Relaxed structures: PdIn

In PdIn, every In atom was replaced by Li, Ga or Cd. Each began in the structure of PdIn, and the atoms and the lattice relaxed within its symmetry.

PdIn (Pm-3m), relaxed in AM05 (Quantum ESPRESSO):
{"group": "Pm-3m", "cell": {"a": 3.241}, "sites": [["In", "1b", 0.5, 0.5, 0.5], ["Pd", "1a", 0, 0, 0]]}

PdLi (Pm-3m), relaxed in AM05 (Quantum ESPRESSO):
{"group": "Pm-3m", "cell": {"a": 2.943}, "sites": [["Li", "1b", 0.5, 0.5, 0.5], ["Pd", "1a", 0, 0, 0]]}

PdLi (Pm-3m), relaxed in LAK (VASP):
{"group": "Pm-3m", "cell": {"a": 3.044}, "sites": [["Li", "1b", 0.5, 0.5, 0.5], ["Pd", "1a", 0, 0, 0]]}

PdLi (Pm-3m), relaxed in TM (VASP):
{"group": "Pm-3m", "cell": {"a": 2.938}, "sites": [["Li", "1b", 0.5, 0.5, 0.5], ["Pd", "1a", 0, 0, 0]]}

PdLi (Pm-3m), relaxed in HSEsol (our DFT code):
{"group": "Pm-3m", "cell": {"a": 2.939}, "sites": [["Li", "1b", 0.5, 0.5, 0.5], ["Pd", "1a", 0, 0, 0]]}

PdLi (Pm-3m), relaxed in optB88-vdW (CP2K):
{"group": "Pm-3m", "cell": {"a": 2.988}, "sites": [["Li", "1b", 0.5, 0.5, 0.5], ["Pd", "1a", 0, 0, 0]]}

PdGa (Pm-3m), relaxed in AM05 (Quantum ESPRESSO):
{"group": "Pm-3m", "cell": {"a": 3.059}, "sites": [["Ga", "1b", 0.5, 0.5, 0.5], ["Pd", "1a", 0, 0, 0]]}

PdGa (Pm-3m), relaxed in LAK (VASP):
{"group": "Pm-3m", "cell": {"a": 3.139}, "sites": [["Ga", "1b", 0.5, 0.5, 0.5], ["Pd", "1a", 0, 0, 0]]}

PdGa (Pm-3m), relaxed in TM (VASP):
{"group": "Pm-3m", "cell": {"a": 3.061}, "sites": [["Ga", "1b", 0.5, 0.5, 0.5], ["Pd", "1a", 0, 0, 0]]}

PdGa (Pm-3m), relaxed in HSEsol (our DFT code):
{"group": "Pm-3m", "cell": {"a": 3.052}, "sites": [["Ga", "1b", 0.5, 0.5, 0.5], ["Pd", "1a", 0, 0, 0]]}

PdGa (Pm-3m), relaxed in optB88-vdW (CP2K):
{"group": "Pm-3m", "cell": {"a": 3.131}, "sites": [["Ga", "1b", 0.5, 0.5, 0.5], ["Pd", "1a", 0, 0, 0]]}

PdCd (Pm-3m), unstable to distortion according to a learned potential, relaxed in AM05 (Quantum ESPRESSO):
{"group": "Pm-3m", "cell": {"a": 3.208}, "sites": [["Cd", "1b", 0.5, 0.5, 0.5], ["Pd", "1a", 0, 0, 0]]}

PdCd (Pm-3m), unstable to distortion according to a learned potential, relaxed in LAK (VASP):
{"group": "Pm-3m", "cell": {"a": 3.345}, "sites": [["Cd", "1b", 0.5, 0.5, 0.5], ["Pd", "1a", 0, 0, 0]]}

PdCd (Pm-3m), unstable to distortion according to a learned potential, relaxed in TM (VASP):
{"group": "Pm-3m", "cell": {"a": 3.224}, "sites": [["Cd", "1b", 0.5, 0.5, 0.5], ["Pd", "1a", 0, 0, 0]]}

PdCd (Pm-3m), unstable to distortion according to a learned potential, relaxed in HSEsol (our DFT code):
{"group": "Pm-3m", "cell": {"a": 3.208}, "sites": [["Cd", "1b", 0.5, 0.5, 0.5], ["Pd", "1a", 0, 0, 0]]}

PdCd (Pm-3m), unstable to distortion according to a learned potential, relaxed in optB88-vdW (CP2K):
{"group": "Pm-3m", "cell": {"a": 3.285}, "sites": [["Cd", "1b", 0.5, 0.5, 0.5], ["Pd", "1a", 0, 0, 0]]}

PdCd (Pm-3m), held on the lattice of PdIn, relaxed in AM05 (Quantum ESPRESSO):
{"group": "Pm-3m", "cell": {"a": 3.241}, "sites": [["Cd", "1b", 0.5, 0.5, 0.5], ["Pd", "1a", 0, 0, 0]]}

PdCd (Pm-3m), held on the lattice of PdIn, relaxed in LAK (VASP):
{"group": "Pm-3m", "cell": {"a": 3.348}, "sites": [["Cd", "1b", 0.5, 0.5, 0.5], ["Pd", "1a", 0, 0, 0]]}

PdCd (Pm-3m), held on the lattice of PdIn, relaxed in TM (VASP):
{"group": "Pm-3m", "cell": {"a": 3.25}, "sites": [["Cd", "1b", 0.5, 0.5, 0.5], ["Pd", "1a", 0, 0, 0]]}

PdCd (Pm-3m), held on the lattice of PdIn, relaxed in HSEsol (our DFT code):
{"group": "Pm-3m", "cell": {"a": 3.235}, "sites": [["Cd", "1b", 0.5, 0.5, 0.5], ["Pd", "1a", 0, 0, 0]]}

PdCd (Pm-3m), held on the lattice of PdIn, relaxed in optB88-vdW (CP2K):
{"group": "Pm-3m", "cell": {"a": 3.323}, "sites": [["Cd", "1b", 0.5, 0.5, 0.5], ["Pd", "1a", 0, 0, 0]]}
